Relaxed structures: YIn3Te4

In YIn3Te4, every In atom was replaced by Al or Ga. Each began in the structure of YIn3Te4, and the atoms and the lattice relaxed within its symmetry.

YIn3Te4 (I422), unstable to distortion according to a learned potential, relaxed in PBE (VASP):
{"group": "I422", "cell": {"a": 7.875, "c": 7.652}, "sites": [["In", "2b", 0, 0, 0.5], ["In", "4c", 0, 0.5, 0], ["Te", "8j", 0.2109, 0.2891, 0.25], ["Y", "2a", 0, 0, 0]]}

YAl3Te4 (I422), unstable to distortion according to a learned potential, relaxed in PBE (VASP):
{"group": "I422", "cell": {"a": 7.93, "c": 6.83}, "sites": [["Al", "2b", 0, 0, 0.5], ["Al", "4c", 0, 0.5, 0], ["Te", "8j", 0.1884, 0.3116, 0.25], ["Y", "2a", 0, 0, 0]]}

YGa3Te4 (I422), unstable to distortion according to a learned potential, relaxed in PBE (VASP):
{"group": "I422", "cell": {"a": 7.841, "c": 7.046}, "sites": [["Ga", "2b", 0, 0, 0.5], ["Ga", "4c", 0, 0.5, 0], ["Te", "8j", 0.1961, 0.3039, 0.25], ["Y", "2a", 0, 0, 0]]}

YAl3Te4 (I422), held on the lattice of YIn3Te4, relaxed in r2SCAN (VASP):
{"group": "I422", "cell": {"a": 7.894, "c": 7.596}, "sites": [["Al", "2b", 0, 0, 0.5], ["Al", "4c", 0, 0.5, 0], ["Te", "8j", 0.1837, 0.3163, 0.25], ["Y", "2a", 0, 0, 0]]}

YAl3Te4 (I422), held on the lattice of YIn3Te4, relaxed in PBE (VASP):
{"group": "I422", "cell": {"a": 7.875, "c": 7.652}, "sites": [["Al", "2b", 0, 0, 0.5], ["Al", "4c", 0, 0.5, 0], ["Te", "8j", 0.1878, 0.3122, 0.25], ["Y", "2a", 0, 0, 0]]}
